Relaxed structures: HfZr3S4Se4

One point defect at a time was put into HfZr3S4Se4: Se vacancy (site 4 of 4); Zr vacancy (site 3 of 3); Se interstitial. The perfect cell has 24 atoms. Its lattice was held, and the atoms relaxed.

A neutral Se vacancy (site 4 of 4) in HfZr3S4Se4 (P1), 24-atom cell, spin-polarized, relaxed in r2SCAN+D3(BJ):
23
Lattice="-1.6203 -3.7199 6.2253 1.6203 -3.7199 -6.2253 10.9393 1.86 6.1141" pbc="T T T"
Hf 0.805 -5.58 -3.065
Se 2.07 -3.712 -1.652
Zr 12.536 -1.86 -0.072
S 4.84 -1.869 0.074
S 1.063 -1.861 1.447
S 1.05 -5.58 1.452
Zr 5.831 -3.719 1.511
Se 10.448 -1.872 1.625
S 7.004 -5.559 2.878
S 7.003 -1.88 2.879
Hf 11.715 -0.001 3.04
Se 3.76 -3.72 3.118
Se 3.797 0.001 3.117
Zr 5.06 -5.559 4.545
Zr 5.059 -1.88 4.545
Se 0.451 -3.728 4.576
S 9.844 -3.721 4.739
S 9.827 0 4.743
Se 6.382 -3.719 5.984
Zr 10.917 -1.861 6.152
S 3.219 -1.85 6.299
Zr 4.311 -3.72 7.706
Se 8.829 -1.849 7.851

A neutral Se vacancy (site 4 of 4) in HfZr3S4Se4 (P1), 24-atom cell, spin-polarized, relaxed in rVV10 (doubtful):
23
Lattice="-1.6351 -3.7552 6.2829 1.6351 -3.7552 -6.2829 10.9238 1.8776 6.1406" pbc="T T T"
Hf 0.811 -5.632 -3.085
Se 2.103 -3.745 -1.655
Zr 12.537 -1.877 -0.095
S 4.845 -1.908 0.053
S 1.058 -5.633 1.474
Zr 5.875 -3.755 1.534
S 1.077 -1.878 1.467
Se 10.405 -1.894 1.607
S 7.017 -5.628 2.896
S 7.016 -1.882 2.896
Hf 11.693 -0.001 3.042
Se 3.709 -3.756 3.103
Se 3.762 0.001 3.132
Zr 5.051 -5.598 4.556
Se 0.469 -3.766 4.63
Zr 5.05 -1.912 4.556
S 9.811 -3.756 4.76
S 9.789 0 4.766
Se 6.398 -3.754 6.016
Zr 10.898 -1.879 6.183
S 3.208 -1.847 6.336
Zr 4.279 -3.755 7.737
Se 8.772 -1.863 7.892

A neutral Zr vacancy (site 3 of 3) in HfZr3S4Se4 (P1), 24-atom cell, relaxed in r2SCAN+D3(BJ):
23
Lattice="-1.6203 -3.7199 6.2253 1.6203 -3.7199 -6.2253 10.9393 1.86 6.1141" pbc="T T T"
Zr 1.633 -3.72 -6.195
Hf 0.836 -1.859 -3.081
Se 2.121 -3.714 -1.665
Zr 0.028 -3.72 0.028
S 4.971 -1.993 -0.014
Se 6.277 -3.72 0.56
S 1.098 -5.58 1.441
S 1.108 -1.859 1.437
Se 10.501 -1.868 1.623
Zr 6.252 0 1.605
Se 3.919 0 2.914
S 7.139 -5.679 2.979
S 7.14 -1.76 2.979
Se 3.746 -3.721 3.118
Hf -0.765 -1.86 3.151
Zr 5.08 -5.482 4.329
Zr 5.08 -1.96 4.327
Se 0.503 -3.725 4.578
S 9.897 -3.72 4.728
S 9.887 0 4.733
Se 6.435 -3.72 5.841
S 3.352 -1.727 6.21
Se 8.885 -1.851 7.845

A neutral Zr vacancy (site 3 of 3) in HfZr3S4Se4 (P1), 24-atom cell, relaxed in rVV10 (doubtful: it relaxed to a cell whose proportions differ from the given one's by over 8%):
23
Lattice="-1.6351 -3.7552 6.2829 1.6351 -3.7552 -6.2829 10.9238 1.8776 6.1406" pbc="T T T"
Zr 1.647 -3.755 -6.251
Hf 0.846 -1.876 -3.109
Se 2.161 -3.747 -1.671
Zr 0.031 -3.754 0.029
S 4.944 -1.986 -0.047
Se 6.253 -3.758 0.607
S 1.115 -5.633 1.454
S 1.128 -1.877 1.45
Se 10.467 -1.888 1.603
Zr 6.242 -0.001 1.593
Se 3.885 0 2.934
S 7.151 -5.724 2.965
S 7.151 -1.788 2.967
Se 3.72 -3.755 3.125
Hf -0.765 -1.878 3.183
Zr 5.074 -5.531 4.36
Zr 5.073 -1.979 4.361
Se 0.53 -3.761 4.631
S 9.871 -3.755 4.743
S 9.856 0.001 4.748
Se 6.461 -3.755 5.881
S 3.306 -1.772 6.237
Se 8.836 -1.866 7.883

A neutral Se interstitial in HfZr3S4Se4 (P1), 24-atom cell, relaxed in r2SCAN+D3(BJ):
25
Lattice="-1.6203 -3.7199 6.2253 1.6203 -3.7199 -6.2253 10.9393 1.86 6.1141" pbc="T T T"
Hf 0.991 -5.489 -3.077
Se 2.209 -3.614 -1.663
Zr 6.554 -2.132 -1.725
Se 7.899 -3.793 -0.18
S 4.661 -2.023 -0.051
Zr 0.139 -7.354 0.031
Zr 0.148 -3.625 0.036
Zr 5.698 -3.876 1.377
S 1.236 -1.769 1.427
S 1.202 -5.503 1.45
Zr 5.45 -0.173 1.475
Se 10.613 -1.794 1.619
S 6.842 -1.965 2.679
Hf -0.696 -5.496 3.14
Se 3.745 -3.833 3.195
Se 3.658 -0.304 3.258
Se 0.588 -3.653 4.559
S 10.078 -3.611 4.732
Zr 5.319 -2.225 4.696
S 9.974 0.088 4.735
Se 7.071 -4.33 4.869
S 3.115 -2.011 6.149
Se 6.396 -3.376 6.868
Se 9.021 -1.742 7.854
S 5.147 -2.107 8.886

A neutral Se interstitial in HfZr3S4Se4 (P1), 24-atom cell, relaxed in rVV10 (doubtful: it relaxed to a cell whose proportions differ from the given one's by over 8%):
25
Lattice="-1.6351 -3.7552 6.2829 1.6351 -3.7552 -6.2829 10.9238 1.8776 6.1406" pbc="T T T"
Hf 1 -5.547 -3.089
Zr 6.565 -2.145 -1.762
Se 2.232 -3.648 -1.654
Se 7.939 -3.822 -0.203
S 4.649 -2.046 -0.074
Zr 0.138 -7.429 0.05
Zr 0.137 -3.662 0.053
Zr 5.704 -3.907 1.364
S 1.205 -5.559 1.482
S 1.248 -1.792 1.453
Zr 5.425 -0.167 1.463
Se 10.569 -1.822 1.613
S 6.855 -1.967 2.677
Hf -0.717 -5.556 3.184
Se 3.713 -3.866 3.193
Se 3.613 -0.293 3.258
Se 0.602 -3.695 4.621
Zr 5.313 -2.243 4.704
Se 7.105 -4.369 4.85
S 10.059 -3.648 4.765
S 9.932 0.086 4.768
S 3.085 -2.018 6.182
Se 6.406 -3.419 6.89
Se 8.964 -1.757 7.909
S 5.146 -2.14 8.931
